Relaxed structures: HfTiSSe3

In a sheet of HfTiSSe3, every Ti atom was replaced by V, Sn or Pt. Each began in the structure of HfTiSSe3, and the atoms and the in-plane lattice relaxed within its symmetry.

A sheet of HfTiSSe3, relaxed in PBE (VASP):
12
Lattice="3.6311 0 0 0 12.571 0 0 0 16.2047" pbc="T T F"
Se 1.816 8.404 6.528
Se 0 11.486 6.47
S 0 5.15 6.711
S 1.816 2.207 6.765
Hf 1.816 0.038 8.047
Ti 0 3.139 8.114
Hf 1.816 6.24 8.081
Ti 0 9.414 8.07
Se 1.816 10.432 9.602
Se 0 1.09 9.697
Se 1.816 4.136 9.709
Se 0 7.404 9.679

A sheet of HfVSSe3, spin-polarized, relaxed in PBE (VASP):
12
Lattice="3.5454 0 0 0 12.3508 0 0 0 16.2416" pbc="T T F"
Se 0 11.257 6.484
Se 1.773 8.297 6.569
S 0 5.06 6.706
S 1.773 2.206 6.786
Hf 1.773 0.057 8.07
V 0 3.092 8.131
Hf 1.773 6.119 8.112
V 0 9.232 8.119
Se 1.773 10.223 9.637
Se 1.773 4.023 9.737
Se 0 7.286 9.748
Se 0 1.078 9.755

A sheet of HfSnSSe3, relaxed in PBE (VASP):
12
Lattice="3.7527 0 0 0 13.3324 0 0 0 16.311" pbc="T T F"
Se 0 12.286 6.435
Se 1.876 8.851 6.569
S 1.876 2.338 6.801
S 0 5.548 6.819
Hf 1.876 0.065 7.919
Hf 1.876 6.627 8.11
Sn 0 9.928 8.228
Sn 0 3.288 8.368
Se 0 0.936 9.711
Se 1.876 11.243 9.664
Se 0 7.701 9.779
Se 1.876 4.516 9.877

A sheet of HfPtSSe3, relaxed in PBE (VASP):
12
Lattice="3.7082 0 0 0 12.2199 0 0 0 16.27" pbc="T T F"
Se 0 11.252 6.359
S 0 5.028 6.569
Se 1.854 8.294 6.773
S 1.854 2.219 7.027
Hf 1.854 5.833 8.034
Hf 1.854 12.035 8.054
Pt 0 9.309 8.154
Pt 0 3.168 8.269
Se 0 7.182 9.541
Se 0 1.041 9.637
Se 1.854 10.089 9.759
Se 1.854 3.98 9.85

A sheet of HfSnSSe3, held on the lattice of HfTiSSe3, relaxed in PBE (VASP):
12
Lattice="3.6313 0 0 0 12.5713 0 0 0 16.2047" pbc="T T F"
Se 0 11.495 6.09
Se 1.816 8.152 6.494
S 1.816 2.3 6.587
S 0 5.314 6.938
Hf 1.816 0.061 7.606
Sn 0 9.385 8.011
Sn 0 3.147 8.285
Hf 1.816 6.247 8.452
Se 0 0.806 9.499
Se 1.816 10.67 9.497
Se 1.816 4.13 10.035
Se 0 7.435 9.979
